Relaxed structures from a DFT study of H on N's site in BN (F-43m)

They can include metastable forms and reference structures, such as a clean host or a free molecule. Learned potentials proposed many of the starting structures, and made any amorphous part.

A periodic cell (B64HN63, charge +2), relaxed in r2SCAN:
128
Lattice="-7.2194 0 7.2194 0 7.2194 7.2194 -7.2194 7.2194 0" pbc="T T T"
B -1.822 3.627 1.818
B -3.592 5.396 1.817
B -0.133 1.936 1.937
B -5.288 7.09 1.928
N -2.708 2.708 2.707
N -4.509 4.51 2.707
N -6.315 6.326 2.695
N -8.11 8.121 2.696
B -1.823 1.82 3.628
B -3.608 3.61 3.611
B -0.015 3.628 3.628
B -9.023 5.413 3.61
B -5.399 5.395 3.627
B -1.805 5.413 3.612
B -7.212 7.223 3.624
B -3.591 7.202 3.627
B -5.42 9.016 3.623
N -4.51 2.707 4.51
N -6.316 4.511 4.511
N -2.706 4.512 4.512
N -8.118 6.318 4.507
N -4.51 6.314 4.512
N -9.926 8.12 4.511
N -6.316 8.12 4.513
N -8.123 9.927 4.513
B -3.593 1.818 5.398
B -9.023 3.608 5.415
B -5.4 3.625 5.398
B -1.805 3.611 5.415
B -10.829 5.413 5.415
B -7.217 5.417 5.419
B -3.607 5.413 5.415
B -0.011 5.4 5.401
B -9.019 7.219 5.418
B -5.414 7.218 5.423
B -1.817 7.206 5.401
B -7.218 9.023 5.423
B -3.613 9.021 5.418
B -5.415 10.824 5.418
N -6.315 2.695 6.326
N -8.118 4.508 6.319
N -4.51 4.512 6.314
N -9.928 6.317 6.318
N -6.315 6.316 6.316
N -2.706 6.316 6.315
N -11.74 8.12 6.325
N -8.121 8.121 6.316
N -4.511 8.12 6.316
N -9.924 9.926 6.314
N -6.317 9.925 6.316
N -8.121 11.73 6.315
B -5.293 1.923 7.096
B -0.101 7.114 7.115
B -7.213 3.623 7.225
B -3.592 3.625 7.203
B -9.02 5.417 7.221
B -5.414 5.421 7.22
B -1.818 5.399 7.205
B -10.814 7.222 7.225
B -7.217 7.22 7.222
B -3.615 7.218 7.22
B -9.016 9.023 7.22
B -5.415 9.021 7.221
B -1.818 9.018 7.224
B -7.218 10.821 7.22
B -3.612 10.824 7.221
B -5.418 12.618 7.224
N -8.112 2.696 8.123
N -9.926 4.511 8.122
N -6.316 4.513 8.12
N -11.741 6.325 8.122
N -8.12 6.316 8.122
N -4.511 6.316 8.12
H -13.554 8.08 8.07
N -9.924 8.12 8.12
N -6.316 8.12 8.12
N -2.708 8.121 8.121
N -11.743 9.912 8.121
N -8.12 9.925 8.119
N -4.512 9.925 8.122
N -9.926 11.729 8.122
N -6.316 11.728 8.121
N -8.11 13.546 8.123
B -5.42 3.622 9.018
B -7.218 5.421 9.025
B -3.613 5.417 9.023
B -9.016 7.218 9.024
B -5.416 7.22 9.023
B -1.818 7.222 9.019
B -10.814 9.017 9.019
B -7.217 9.021 9.023
B -3.617 9.022 9.024
B -9.019 10.823 9.024
B -5.414 10.82 9.024
B -7.214 12.618 9.019
N -8.123 4.512 9.927
N -9.925 6.314 9.927
N -6.317 6.316 9.925
N -11.744 8.12 9.912
N -8.12 8.119 9.925
N -4.512 8.121 9.925
N -13.536 9.913 9.914
N -9.929 9.922 9.923
N -6.315 9.925 9.925
N -11.734 11.726 9.922
N -8.118 11.732 9.923
N -9.923 13.537 9.923
B -5.415 5.416 10.825
B -7.219 7.218 10.823
B -3.612 7.219 10.825
B -9.02 9.021 10.825
B -5.414 9.023 10.822
B -10.829 10.827 10.829
B -7.217 10.824 10.825
N -8.122 6.315 11.731
N -9.926 8.12 11.73
N -6.316 8.121 11.728
N -11.734 9.922 11.726
N -8.118 9.923 11.732
N -13.536 11.73 11.73
N -9.926 11.73 11.73
N -11.733 13.537 11.732
B -5.418 7.221 12.619
B -7.214 9.018 12.62
N -8.11 8.121 13.547
N -9.923 9.923 13.538
N -11.732 11.732 13.538
N -13.534 13.544 13.545

A periodic cell (B64HN63), relaxed in r2SCAN:
128
Lattice="-7.2194 0 7.2194 0 7.2194 7.2194 -7.2194 7.2194 0" pbc="T T T"
B -5.405 5.426 0.022
B -1.8 0.011 1.795
B -5.412 3.61 1.807
B -7.198 5.425 1.813
B -3.58 5.384 1.811
B -5.294 7.088 1.912
N -2.704 2.703 2.703
N -4.501 4.494 2.716
N -8.095 8.122 2.663
N -6.29 6.265 2.755
B -1.797 1.806 3.6
B -3.606 3.601 3.613
B -5.408 5.388 3.634
B -1.796 5.41 3.614
B -7.197 7.213 3.595
B -3.587 7.213 3.632
B -5.411 9.003 3.592
N -4.514 2.703 4.515
N -6.319 4.505 4.516
N -2.701 4.505 4.515
N -8.124 6.326 4.499
N -4.502 6.306 4.525
N -9.93 8.123 4.508
N -6.314 8.119 4.504
N -8.118 9.923 4.505
B -5.426 0.012 5.423
B -3.619 1.806 5.422
B -5.421 3.619 5.404
B -7.224 5.422 5.406
B -3.605 5.411 5.42
B -0.002 5.424 5.421
B -9.027 7.222 5.411
B -5.412 7.216 5.412
B -7.216 9.022 5.41
B -9.021 10.828 5.415
N -6.34 2.738 6.287
N -8.134 4.528 6.302
N -4.514 4.509 6.317
N -9.936 6.326 6.312
N -6.319 6.319 6.311
N -2.705 6.32 6.317
N -11.775 8.124 6.346
N -8.124 8.124 6.313
N -4.514 8.124 6.311
N -9.932 9.924 6.318
N -6.318 9.929 6.312
N -8.117 11.737 6.32
B -5.477 1.872 7.163
B -7.238 3.632 7.202
B -3.618 3.604 7.215
B -9.032 5.421 7.215
B -5.419 5.417 7.217
B -1.799 5.424 7.215
B -10.841 7.211 7.241
B -7.222 7.221 7.216
B -3.612 7.224 7.217
B -9.028 9.022 7.221
B -5.416 9.027 7.216
B -7.217 10.831 7.222
N -8.152 2.739 8.096
N -9.918 4.503 8.119
N -6.325 4.516 8.113
N -11.672 6.257 8.145
N -8.125 6.319 8.116
N -4.516 6.32 8.116
N -9.931 8.118 8.123
N -6.32 8.125 8.117
N -2.711 8.13 8.112
N -11.773 9.902 8.121
N -8.124 9.928 8.119
N -4.514 9.93 8.116
N -9.929 11.735 8.119
N -6.314 11.736 8.122
N -8.095 13.577 8.123
H -13.152 7.699 8.463
B -7.278 1.863 8.952
B -9.032 3.617 9.016
B -5.426 3.605 9.015
B -7.223 5.417 9.02
B -3.614 5.42 9.021
B -9.025 7.215 9.027
B -5.418 7.223 9.021
B -10.843 9.002 9.029
B -7.222 9.026 9.023
B -3.612 9.027 9.019
B -9.029 10.831 9.022
N -8.119 4.508 9.922
N -9.91 6.305 9.937
N -6.32 6.32 9.921
N -8.125 8.124 9.923
N -4.515 8.126 9.921
N -13.54 9.901 9.882
N -9.937 9.928 9.916
N -6.32 9.93 9.923
N -11.74 11.734 9.917
N -8.125 11.739 9.916
N -9.928 13.545 9.917
N -11.687 8.094 9.967
B -7.221 3.603 10.819
B -5.418 5.42 10.826
B -7.221 7.223 10.826
B -3.615 7.223 10.825
B -9.032 9.028 10.822
B -5.419 9.026 10.827
B -10.838 10.832 10.82
B -7.225 10.835 10.823
B -9.028 12.642 10.821
N -8.119 6.321 11.734
N -9.922 8.124 11.734
N -6.325 8.129 11.727
N -11.741 9.927 11.718
N -8.134 9.938 11.716
N -13.538 11.735 11.728
N -9.937 11.74 11.72
N -11.74 13.545 11.731
B -9.034 7.226 12.625
B -10.837 9.028 12.626
B -7.236 9.042 12.613
B -12.636 10.831 12.628
B -9.037 10.842 12.622
B -10.837 12.641 12.631
N -8.15 8.147 13.507
N -9.941 9.938 13.521
N -11.741 11.739 13.531
N -13.538 13.578 13.564
B -7.283 7.283 14.385
B -9.046 9.043 14.422
B -10.835 10.836 14.433

A periodic cell (B64HN63, charge -2), relaxed in r2SCAN:
128
Lattice="-7.2194 0 7.2194 0 7.2194 7.2194 -7.2194 7.2194 0" pbc="T T T"
B -3.599 1.807 1.808
B -5.404 3.612 1.808
B -7.185 5.442 1.8
B -8.99 7.245 1.8
N -2.705 2.71 2.71
N -4.502 4.508 2.708
N -6.285 6.325 2.705
N -8.105 8.145 2.704
B -5.41 1.803 3.619
B -7.214 3.623 3.601
B -3.617 3.596 3.624
B -9.006 5.425 3.596
B -5.411 5.417 3.61
B -1.801 5.411 3.614
B -10.808 7.217 3.601
B -7.198 7.233 3.59
B -3.59 7.217 3.634
B -9.013 9.02 3.609
B -7.214 10.84 3.634
N -4.516 2.695 4.515
N -6.313 4.528 4.489
N -2.708 4.503 4.522
N -8.104 6.325 4.494
N -4.501 6.307 4.528
N -9.903 8.119 4.49
N -6.306 8.124 4.517
N -8.124 9.929 4.528
B -7.209 1.854 5.403
B -9.012 3.623 5.402
B -5.453 3.57 5.441
B -10.809 5.419 5.402
B -7.214 5.414 5.403
B -3.617 5.39 5.433
B -12.577 7.222 5.404
B -9.016 7.216 5.402
B -5.407 7.214 5.419
B -10.861 8.978 5.442
B -7.216 9.023 5.418
B -9.04 10.814 5.434
N -6.413 2.775 6.235
N -11.657 8.018 6.236
N -8.13 4.534 6.303
N -4.524 4.487 6.33
N -9.896 6.302 6.303
N -6.31 6.315 6.317
N -2.704 6.312 6.321
N -8.116 8.12 6.316
N -4.501 8.123 6.319
N -9.943 9.907 6.331
N -6.308 9.928 6.319
N -8.119 11.728 6.322
H -6.235 0.978 7.001
B -9.009 1.82 7.222
B -10.814 3.616 7.216
B -7.205 3.593 7.184
B -12.611 5.421 7.221
B -9.016 5.415 7.202
B -5.415 5.393 7.226
B -10.839 7.225 7.184
B -7.216 7.215 7.218
B -3.6 7.217 7.225
B -9.038 9.015 7.225
B -5.405 9.025 7.221
B -10.898 10.752 7.243
B -7.213 10.831 7.224
B -9.014 12.637 7.217
N -8.147 2.746 8.12
N -9.917 4.513 8.119
N -6.313 4.507 8.124
N -11.686 6.283 8.119
N -8.115 6.315 8.119
N -4.506 6.315 8.121
N -9.924 8.117 8.124
N -6.31 8.122 8.118
N -2.697 8.128 8.117
N -8.117 9.927 8.119
N -4.502 9.929 8.117
N -9.922 11.727 8.124
N -6.303 11.735 8.117
N -8.068 13.583 8.113
B -13.286 8.363 8.164
N -11.762 9.889 8.219
B -7.208 1.89 9.03
B -9.024 3.617 9.017
B -10.813 5.407 9.016
B -7.212 5.406 9.02
B -12.543 7.221 9.032
B -9.025 7.219 9.019
B -5.405 7.217 9.025
B -10.843 9.025 9.038
B -7.215 9.026 9.024
B -12.624 10.808 9.039
B -9.02 10.833 9.024
B -10.817 12.63 9.023
N -8.12 4.515 9.934
N -9.915 6.311 9.934
N -6.31 6.315 9.921
N -8.116 8.121 9.921
N -4.502 8.121 9.919
N -9.909 9.929 9.93
N -6.311 9.929 9.918
N -11.721 11.743 9.931
N -8.107 11.748 9.906
N -9.903 13.543 9.907
N -11.678 8.111 9.988
N -13.538 9.973 9.987
B -7.207 7.224 10.83
B -12.621 9.03 10.839
B -9.018 9.034 10.823
B -10.815 10.835 10.821
B -12.616 12.633 10.823
N -8.116 6.314 11.731
N -9.913 8.122 11.739
N -6.309 8.121 11.719
N -11.716 9.935 11.737
N -8.135 9.938 11.696
N -13.528 11.737 11.738
N -9.914 11.737 11.716
N -11.712 13.516 11.696
B -9.023 7.224 12.629
B -10.816 9.03 12.635
B -12.621 10.835 12.636
B -14.426 12.627 12.629
N -8.141 8.131 13.499
N -9.918 9.934 13.529
N -11.716 11.732 13.529
N -13.52 13.509 13.499
B -7.193 7.239 14.315

A periodic cell (B64HN63, charge -4), relaxed in r2SCAN:
128
Lattice="-7.2194 0 7.2194 0 7.2194 7.2194 -7.2194 7.2194 0" pbc="T T T"
B -3.597 1.8 1.803
B -5.412 3.615 1.802
B -7.214 5.434 1.8
B -8.998 7.217 1.801
B -7.218 9.024 1.807
N -2.705 2.705 2.701
N -4.507 4.506 2.701
N -6.308 6.285 2.731
N -8.147 8.122 2.732
B -5.41 1.801 3.626
B -7.22 3.615 3.613
B -3.616 3.595 3.612
B -9.016 5.415 3.604
B -5.429 5.41 3.607
B -10.817 7.211 3.613
B -7.214 7.217 3.585
B -9.021 9.003 3.608
N -4.511 2.7 4.505
N -6.313 4.526 4.49
N -2.706 4.505 4.508
N -8.115 6.316 4.503
N -4.507 6.313 4.51
N -9.905 8.117 4.49
N -6.311 8.12 4.505
N -8.116 9.925 4.509
B -7.189 1.832 5.447
B -9.011 3.613 5.405
B -5.451 3.573 5.442
B -10.819 5.419 5.405
B -7.22 5.405 5.403
B -3.616 5.403 5.421
B -12.599 7.242 5.448
B -9.025 7.211 5.403
B -5.411 7.216 5.403
B -10.857 8.979 5.441
B -7.216 9.02 5.403
B -9.028 10.814 5.421
N -6.405 2.805 6.21
N -11.626 8.024 6.21
N -8.134 4.53 6.306
N -4.513 4.509 6.315
N -9.901 6.296 6.305
N -6.312 6.316 6.309
N -2.707 6.313 6.31
N -8.115 8.118 6.31
N -4.506 8.121 6.312
N -9.923 9.918 6.315
N -6.31 9.925 6.311
N -8.117 11.723 6.31
B -8.99 1.803 7.214
B -10.818 3.613 7.208
B -7.188 3.569 7.185
B -12.629 5.443 7.215
B -9.02 5.411 7.197
B -5.409 5.391 7.216
B -10.863 7.242 7.185
B -7.217 7.212 7.211
B -3.596 7.214 7.218
B -0.003 7.21 7.209
B -9.04 9.021 7.215
B -5.408 9.025 7.213
B -7.216 10.834 7.218
B -9.021 12.628 7.233
B -10.854 10.796 7.257
H -12.915 8.742 7.497
N -8.144 2.732 8.114
N -9.921 4.509 8.113
N -6.307 4.509 8.111
N -11.698 6.286 8.116
N -8.115 6.316 8.114
N -4.506 6.316 8.117
B -13.559 8.092 8.14
N -9.923 8.124 8.111
N -6.31 8.12 8.114
N -2.7 8.12 8.116
N -8.115 9.925 8.117
N -4.506 9.925 8.113
N -9.905 11.745 8.117
N -6.312 11.731 8.115
N -8.148 13.503 8.111
N -11.623 10.026 8.212
B -9.015 3.604 9
B -10.825 5.415 9
B -7.205 5.399 9.01
B -12.626 7.215 9.026
B -9.031 7.226 9.01
B -5.405 7.213 9.024
B -7.217 9.026 9.023
B -10.86 9.053 8.996
B -12.597 10.789 8.995
B -9.025 10.834 9.026
B -10.816 12.625 9.027
N -8.117 4.513 9.919
N -9.919 6.315 9.919
N -6.31 6.315 9.919
N -8.115 8.121 9.918
N -4.506 8.118 9.919
N -9.9 9.93 9.939
N -6.313 9.925 9.919
N -13.53 9.952 9.95
N -11.721 11.75 9.938
N -8.115 11.732 9.92
N -9.919 13.535 9.921
N -11.696 8.119 9.95
B -9.019 5.413 10.822
B -10.825 7.234 10.823
B -7.205 7.225 10.835
B -12.627 9.022 10.796
B -9.02 9.039 10.825
B -14.415 10.825 10.82
B -10.817 10.833 10.819
B -12.611 12.63 10.826
N -8.118 6.314 11.72
N -9.92 8.121 11.725
N -6.309 8.122 11.724
N -11.722 9.928 11.727
N -8.134 9.928 11.705
N -13.53 11.729 11.726
N -9.918 11.732 11.724
N -11.722 13.515 11.706
B -9.017 7.234 12.63
B -10.819 9.028 12.624
B -12.622 10.832 12.623
B -14.417 12.634 12.63
N -8.147 8.119 13.5
N -9.924 9.928 13.525
N -11.724 11.727 13.526
N -13.532 13.504 13.5

A periodic cell (B64HN63, charge -3, atomic moments summing to 0.8 μB), relaxed in r2SCAN:
128
Lattice="-7.2194 0 7.2194 0 7.2194 7.2194 -7.2194 7.2194 0" pbc="T T T"
B -3.596 1.803 1.806
B -5.408 3.615 1.806
B -7.204 5.435 1.8
B -8.994 7.225 1.799
N -2.705 2.707 2.709
N -4.504 4.506 2.708
N -6.299 6.303 2.72
N -8.126 8.13 2.72
B -5.409 1.801 3.625
B -7.216 3.617 3.611
B -3.615 3.596 3.62
B -9.011 5.419 3.603
B -5.42 5.414 3.609
B -10.812 7.214 3.611
B -7.206 7.223 3.589
B -9.015 9.01 3.609
N -4.513 2.697 4.518
N -6.311 4.522 4.499
N -2.705 4.505 4.515
N -8.11 6.319 4.504
N -4.504 6.312 4.515
N -9.907 8.119 4.498
N -6.307 8.122 4.508
N -8.117 9.926 4.516
B -7.208 1.833 5.425
B -9.013 3.616 5.407
B -5.445 3.575 5.445
B -10.814 5.418 5.408
B -7.216 5.411 5.407
B -3.615 5.4 5.426
B -12.596 7.223 5.428
B -9.02 7.214 5.407
B -5.408 7.216 5.409
B -10.855 8.983 5.447
B -7.214 9.021 5.409
B -9.029 10.815 5.427
N -6.401 2.774 6.239
N -11.657 8.029 6.24
N -8.127 4.529 6.308
N -4.515 4.501 6.323
N -9.901 6.302 6.308
N -6.31 6.317 6.314
N -2.705 6.313 6.314
N -8.113 8.12 6.314
N -4.504 8.123 6.315
N -9.929 9.915 6.323
N -6.308 9.926 6.314
N -8.116 11.725 6.314
H -5.748 1.517 7.14
B -8.997 1.807 7.216
B -10.815 3.614 7.212
B -7.2 3.583 7.195
B -12.622 5.433 7.215
B -9.018 5.412 7.203
B -5.409 5.395 7.221
B -10.849 7.231 7.195
B -7.215 7.214 7.216
B -3.597 7.216 7.22
B -9.036 9.02 7.221
B -5.405 9.026 7.217
B -7.214 10.833 7.22
B -9.015 12.633 7.229
B -10.86 10.789 7.261
N -8.145 2.74 8.119
N -9.919 4.51 8.119
N -6.308 4.509 8.117
N -11.69 6.284 8.119
N -8.115 6.314 8.117
N -4.504 6.317 8.12
B -13.528 8.12 8.131
N -9.921 8.121 8.117
N -6.308 8.122 8.116
N -2.698 8.122 8.117
N -8.113 9.925 8.12
N -4.502 9.928 8.117
N -9.905 11.744 8.123
N -6.307 11.733 8.116
N -8.123 13.525 8.112
N -11.659 9.991 8.209
B -7.209 1.843 9.025
B -9.018 3.61 9.011
B -10.819 5.412 9.01
B -7.206 5.403 9.016
B -12.587 7.219 9.025
B -9.027 7.223 9.016
B -5.404 7.216 9.026
B -10.853 9.049 9.008
B -7.214 9.026 9.025
B -12.6 10.797 9.009
B -9.021 10.834 9.028
B -10.815 12.629 9.028
N -8.117 4.514 9.926
N -9.916 6.313 9.926
N -6.308 6.315 9.921
N -8.114 8.122 9.921
N -4.502 8.12 9.922
N -9.9 9.93 9.938
N -6.31 9.927 9.922
N -11.719 11.749 9.939
N -8.11 11.737 9.919
N -9.912 13.54 9.919
N -11.689 8.119 9.958
N -13.53 9.96 9.958
B -9.017 5.412 10.828
B -10.819 7.23 10.831
B -7.206 7.223 10.833
B -12.623 9.026 10.809
B -9.019 9.037 10.826
B -14.419 10.83 10.831
B -10.814 10.835 10.821
B -12.612 12.631 10.826
N -8.116 6.314 11.725
N -9.918 8.121 11.729
N -6.309 8.121 11.726
N -11.718 9.931 11.73
N -8.131 9.932 11.707
N -13.528 11.731 11.729
N -9.914 11.735 11.724
N -11.717 13.518 11.707
B -9.02 7.23 12.629
B -10.818 9.028 12.627
B -12.621 10.832 12.627
B -14.419 12.63 12.629
N -8.143 8.122 13.496
N -9.92 9.929 13.528
N -11.72 11.728 13.528
N -13.527 13.506 13.497
B -7.206 7.223 14.386

A periodic cell (B64HN63, charge -1, atomic moments summing to 0.6 μB), relaxed in r2SCAN:
128
Lattice="-7.2194 0 7.2194 0 7.2194 7.2194 -7.2194 7.2194 0" pbc="T T T"
B -3.601 1.807 1.797
B -5.412 3.618 1.8
B -7.199 5.449 1.801
B -3.612 5.416 1.804
B -8.984 7.234 1.792
B -0.064 1.87 1.862
B -5.363 7.166 1.934
N -2.708 2.708 2.707
N -4.509 4.507 2.712
N -8.128 8.129 2.728
N -6.298 6.273 2.769
B -3.611 3.605 3.611
B -5.415 5.393 3.638
B -7.213 7.214 3.616
B -3.589 7.218 3.639
B -9.027 9.022 3.619
B -5.41 9.017 3.616
B -7.217 10.832 3.619
N -4.515 2.703 4.505
N -6.319 4.5 4.518
N -2.706 4.509 4.516
N -8.126 6.316 4.514
N -4.501 6.304 4.533
N -9.93 8.118 4.507
N -6.315 8.119 4.52
N -8.124 9.929 4.521
B -3.619 1.795 5.412
B -5.426 3.598 5.414
B -7.224 5.41 5.414
B -3.602 5.406 5.431
B -9.031 7.217 5.413
B -5.409 7.215 5.42
B -7.22 9.024 5.418
B -9.027 10.832 5.425
N -6.35 2.715 6.264
N -8.132 4.513 6.308
N -4.518 4.497 6.321
N -9.935 6.315 6.311
N -6.317 6.312 6.316
N -2.693 6.322 6.322
N -11.735 8.097 6.269
N -8.126 8.119 6.317
N -4.508 8.123 6.317
N -9.937 9.919 6.318
N -6.316 9.93 6.316
N -8.113 11.74 6.319
B -7.032 0.223 7.083
B -5.638 1.615 7.083
B -9.014 1.814 7.209
B -10.831 3.618 7.214
B -7.229 3.599 7.209
B -12.636 5.44 7.218
B -9.032 5.415 7.214
B -5.417 5.402 7.22
B -10.853 7.221 7.217
B -7.222 7.215 7.217
B -3.598 7.222 7.22
B -9.036 9.02 7.22
B -5.412 9.027 7.217
B -10.866 10.787 7.224
B -7.216 10.839 7.222
B -8.983 12.67 7.224
N -8.143 2.728 8.12
N -9.934 4.519 8.119
N -6.323 4.5 8.113
N -11.731 6.317 8.136
N -8.126 6.315 8.115
N -4.509 6.314 8.113
N -9.939 8.116 8.117
N -6.317 8.122 8.114
N -2.695 8.128 8.113
N -11.804 9.852 8.121
N -8.125 9.927 8.114
N -4.51 9.931 8.115
N -9.926 11.73 8.115
N -6.311 11.744 8.116
N -8.047 13.608 8.121
H -13.356 7.939 8.734
B -9.033 3.618 9.019
B -7.221 5.406 9.016
B -9.033 7.216 9.02
B -5.412 7.216 9.014
B -10.865 9.003 9.02
B -7.222 9.027 9.016
B -12.65 10.788 9.012
B -9.029 10.834 9.016
B -10.824 12.628 9.015
N -8.123 4.512 9.926
N -9.922 6.312 9.932
N -6.317 6.312 9.91
N -8.128 8.123 9.912
N -4.507 8.121 9.91
N -13.545 9.932 9.948
N -9.938 9.925 9.908
N -6.318 9.932 9.913
N -11.734 11.719 9.906
N -8.121 11.743 9.909
N -9.915 13.539 9.906
N -11.689 8.102 9.988
B -9.02 5.414 10.832
B -5.411 5.402 10.808
B -7.22 7.219 10.813
B -3.599 7.215 10.81
B -9.036 9.029 10.812
B -5.414 9.024 10.814
B -10.834 10.826 10.816
B -7.225 10.84 10.812
B -9.022 12.639 10.816
N -8.117 6.321 11.723
N -9.915 8.124 11.737
N -6.319 8.123 11.699
N -11.731 9.93 11.733
N -8.137 9.941 11.693
N -13.534 11.736 11.727
N -9.93 11.734 11.716
N -11.721 13.524 11.692
B -7.21 5.424 12.632
B -9.015 7.229 12.633
B -5.395 7.2 12.59
B -10.825 9.028 12.633
B -7.244 9.049 12.585
B -12.633 10.835 12.633
B -9.031 10.835 12.618
B -10.829 12.635 12.62
N -8.13 8.154 13.482
N -9.928 9.936 13.528
N -11.731 11.741 13.53
N -13.512 13.539 13.488

A periodic cell (B64HN63, charge +1, atomic moments summing to 0.6 μB), relaxed in r2SCAN:
128
Lattice="-7.2194 0 7.2194 0 7.2194 7.2194 -7.2194 7.2194 0" pbc="T T T"
B -5.409 5.408 0.012
B -1.823 3.623 1.806
B -7.204 5.408 1.808
B -3.594 5.395 1.806
B -0.115 1.916 1.861
B -5.332 7.132 1.867
N -2.709 2.705 2.704
N -4.507 4.502 2.708
N -6.304 6.294 2.72
N -8.107 8.123 2.68
B -1.813 1.812 3.613
B -3.611 3.606 3.608
B -0.008 3.615 3.613
B -5.409 5.398 3.618
B -1.804 5.411 3.608
B -7.206 7.214 3.605
B -3.598 7.21 3.618
B -5.413 9.008 3.604
N -4.514 2.703 4.51
N -6.319 4.507 4.51
N -2.707 4.508 4.509
N -8.123 6.32 4.502
N -4.508 6.309 4.511
N -9.929 8.12 4.505
N -6.316 8.117 4.504
N -8.123 9.925 4.505
B -3.602 1.81 5.403
B -5.41 3.624 5.395
B -1.806 3.607 5.41
B -7.221 5.417 5.409
B -3.611 5.411 5.41
B -0.011 5.402 5.402
B -9.024 7.218 5.412
B -5.414 7.214 5.411
B -1.823 7.21 5.396
B -7.219 9.019 5.412
B -3.615 9.022 5.411
B -5.416 10.824 5.411
N -6.323 2.711 6.308
N -8.125 4.513 6.31
N -4.512 4.509 6.313
N -9.931 6.319 6.312
N -6.318 6.315 6.311
N -2.709 6.313 6.313
N -11.755 8.122 6.331
N -8.123 8.12 6.311
N -4.515 8.119 6.311
N -9.93 9.925 6.312
N -6.319 9.923 6.31
N -8.123 11.729 6.313
B -5.343 1.918 7.109
B -0.119 7.138 7.105
B -7.225 3.624 7.214
B -3.602 3.616 7.208
B -9.027 5.415 7.216
B -5.417 5.417 7.215
B -1.816 5.403 7.206
B -10.827 7.211 7.231
B -7.22 7.218 7.216
B -3.617 7.219 7.215
B -9.024 9.02 7.217
B -5.417 9.022 7.216
B -1.821 9.026 7.215
B -7.218 10.822 7.218
B -3.614 10.828 7.216
N -8.135 2.719 8.11
N -9.924 4.506 8.118
N -6.321 4.512 8.115
N -11.705 6.286 8.128
N -8.124 6.315 8.116
N -4.514 6.315 8.115
N -9.927 8.117 8.118
N -6.318 8.119 8.115
N -2.711 8.122 8.114
N -11.753 9.909 8.118
N -8.124 9.924 8.116
N -4.514 9.925 8.116
N -9.928 11.731 8.118
N -6.317 11.729 8.118
N -8.106 13.552 8.117
H -13.253 7.835 8.346
B -5.424 3.613 9.016
B -7.223 5.417 9.02
B -3.614 5.417 9.021
B -9.023 7.214 9.024
B -5.417 7.219 9.019
B -1.81 7.226 9.014
B -10.828 9.005 9.026
B -7.219 9.021 9.019
B -3.616 9.024 9.02
B -9.024 10.824 9.021
B -5.413 10.823 9.024
N -8.123 4.51 9.923
N -9.921 6.308 9.928
N -6.319 6.315 9.92
N -11.714 8.105 9.938
N -8.123 8.12 9.921
N -4.514 8.121 9.921
N -13.543 9.909 9.899
N -9.932 9.922 9.918
N -6.318 9.924 9.922
N -11.738 11.728 9.917
N -8.123 11.732 9.917
N -9.925 13.541 9.917
B -5.417 5.415 10.824
B -7.221 7.218 10.82
B -3.615 7.218 10.823
B -9.026 9.021 10.822
B -5.417 9.022 10.822
B -10.833 10.826 10.823
B -7.221 10.827 10.823
B -9.025 12.634 10.823
N -8.122 6.316 11.728
N -9.925 8.119 11.729
N -6.322 8.121 11.726
N -11.737 9.922 11.721
N -8.124 9.925 11.725
N -13.539 11.73 11.726
N -9.93 11.731 11.723
N -11.739 13.539 11.731
B -5.424 7.225 12.628
B -7.222 9.025 12.618
B -9.029 10.83 12.628
B -10.832 12.633 12.631
N -8.127 8.125 13.528
N -9.93 9.926 13.53
N -11.738 11.732 13.53
N -13.541 13.554 13.549
